Relaxed structures: IrCo14Ni

In IrCo14Ni, one Co atom in 28 (site 5 of 5) was replaced by Ga or Au. All runs used one cell of 32 atoms, in which the atoms and the lattice relaxed.

IrCo14Ni (P4/mmm), spin-polarized, relaxed in r2SCAN:
{"group": "P4/mmm", "cell": {"a": 5.014, "c": 7.077}, "sites": [["Co", "1a", 0, 0, 0], ["Co", "1c", 0.5, 0.5, 0], ["Co", "2e", 0, 0.5, 0.5], ["Co", "2f", 0, 0.5, 0], ["Co", "8r", 0.2464, 0.2464, 0.2447], ["Ir", "1d", 0.5, 0.5, 0.5], ["Ni", "1b", 0, 0, 0.5]]}

Ga substituting for Co (site 5 of 5) in IrCo14Ni (P4/mmm), 1 in 28, spin-polarized, relaxed in r2SCAN:
32
Lattice="-5.0402 5.0402 0 -5.0084 -5.0084 -0.0001 5.0244 -0.0158 7.1008" pbc="T T T"
Co -6.257 -1.217 1.742
Co -3.784 -1.183 1.738
Co -1.234 -1.234 1.737
Co -1.294 1.247 1.732
Co -6.223 1.256 1.738
Co -3.788 1.252 1.736
Co -3.793 3.746 1.732
Ga -3.784 -3.784 1.764
Ir -2.497 -2.497 3.559
Ni -5.013 0.027 3.562
Co -2.516 0.01 3.556
Ni -0.011 -0.011 3.564
Co -5.03 2.524 3.556
Ir -2.527 2.513 3.563
Co -0.03 2.551 3.586
Co -2.489 5.01 3.586
Co -1.223 -3.778 5.364
Co -3.778 -1.223 5.364
Co -1.243 -1.243 5.358
Co 1.236 -1.24 5.356
Co -1.24 1.236 5.356
Co 1.234 1.234 5.351
Co -3.788 1.252 5.374
Co -1.247 3.793 5.364
Co -0.015 -2.485 7.08
Co -2.485 -0.015 7.08
Co 0.005 0.005 7.088
Co 2.504 -0.003 7.087
Co -2.5 2.54 7.079
Co -0.003 2.504 7.087
Co 2.497 2.497 7.088
Co -0.035 5.005 7.084

Ga substituting for Co (site 5 of 5) in IrCo14Ni (P4/mmm), 1 in 28, spin-polarized, relaxed in PBEsol:
32
Lattice="-4.9701 4.9701 0 -4.9645 -4.9645 -0.0011 4.9681 -0.002 6.984" pbc="T T T"
Ga -3.747 -3.747 1.716
Co -6.186 -1.216 1.716
Co -3.74 -1.185 1.713
Co -1.223 -1.223 1.71
Co -6.155 1.23 1.713
Co -3.744 1.226 1.711
Co -1.275 1.224 1.702
Co -3.746 3.695 1.702
Ir -2.469 -2.469 3.513
Ni -4.959 0.011 3.497
Co -2.488 0.006 3.49
Ni -0.015 -0.015 3.507
Co -4.964 2.482 3.49
Ir -2.488 2.482 3.494
Co -0.018 2.514 3.531
Co -2.456 4.952 3.531
Co -1.216 -3.742 5.279
Co -3.742 -1.216 5.279
Co -1.226 -1.226 5.274
Co 1.22 -1.22 5.269
Co -3.74 1.23 5.286
Co -1.22 1.22 5.269
Co 1.221 1.221 5.263
Co -1.223 3.747 5.269
Co -0.023 -2.455 6.96
Co -2.455 -0.023 6.96
Co 0.002 0.002 6.979
Co 2.478 0.001 6.976
Co -2.457 2.513 6.951
Co 0.001 2.478 6.976
Co 2.479 2.479 6.977
Co -0.029 4.941 6.96

Au substituting for Co (site 5 of 5) in IrCo14Ni (P4/mmm), 1 in 28, spin-polarized, relaxed in r2SCAN:
32
Lattice="-5.0385 5.0385 0 -5.0452 -5.0452 -0.0158 5.053 0.0145 7.1412" pbc="T T T"
Au -3.814 -3.814 1.737
Co -6.277 -1.239 1.745
Co -3.792 -1.184 1.743
Co -1.241 -1.241 1.746
Co -6.223 1.247 1.743
Co -1.334 1.24 1.726
Co -3.799 3.705 1.726
Co -3.796 1.242 1.75
Ir -2.475 -2.475 3.608
Ni -5.027 0.012 3.571
Co -2.529 0.02 3.574
Ni -0.038 -0.038 3.611
Co -5.019 2.509 3.574
Ir -2.515 2.523 3.578
Co -0.007 2.569 3.631
Co -2.469 5.032 3.631
Co -1.23 -3.791 5.38
Co -3.791 -1.23 5.38
Co -1.229 -1.229 5.38
Co 1.249 -1.228 5.381
Co -3.789 1.25 5.401
Co -1.228 1.249 5.381
Co 1.251 1.251 5.379
Co -1.231 3.808 5.384
Co -0.035 -2.458 7.088
Co -2.458 -0.035 7.088
Co 0.023 0.023 7.126
Co 2.518 0.018 7.12
Co 0.018 2.518 7.12
Co 2.521 2.521 7.121
Co -2.47 2.569 7.088
Co -0.03 5.008 7.093

Au substituting for Co (site 5 of 5) in IrCo14Ni (P4/mmm), 1 in 28, spin-polarized, relaxed in PBEsol:
32
Lattice="-4.9854 4.9854 0 -4.9923 -4.9923 -0.0121 4.9974 0.012 7.0235" pbc="T T T"
Co -4.983 0.002 -0.002
Au -3.77 -3.77 1.702
Co -6.212 -1.227 1.724
Co -3.747 -1.174 1.722
Co -1.229 -1.229 1.717
Co -6.159 1.238 1.722
Co -3.76 1.225 1.723
Co -1.321 1.224 1.7
Co -3.761 3.665 1.7
Ni -4.976 0.009 3.507
Co -2.5 0.016 3.51
Co -4.97 2.486 3.51
Ir -2.491 2.495 3.514
Ir -2.451 -2.451 3.561
Ni -0.033 -0.033 3.55
Co -0.008 2.54 3.576
Co -2.445 4.977 3.576
Co -1.22 -3.756 5.295
Co -3.756 -1.22 5.295
Co -1.216 -1.216 5.298
Co 1.233 -1.213 5.294
Co -3.75 1.236 5.312
Co -1.213 1.233 5.294
Co 1.234 1.234 5.296
Co -1.219 3.766 5.287
Co -0.042 -2.433 6.965
Co -2.433 -0.042 6.965
Co 2.494 0.01 7.012
Co -2.441 2.544 6.959
Co 0.01 2.494 7.012
Co 2.497 2.497 7.011
Co -0.039 4.946 6.97
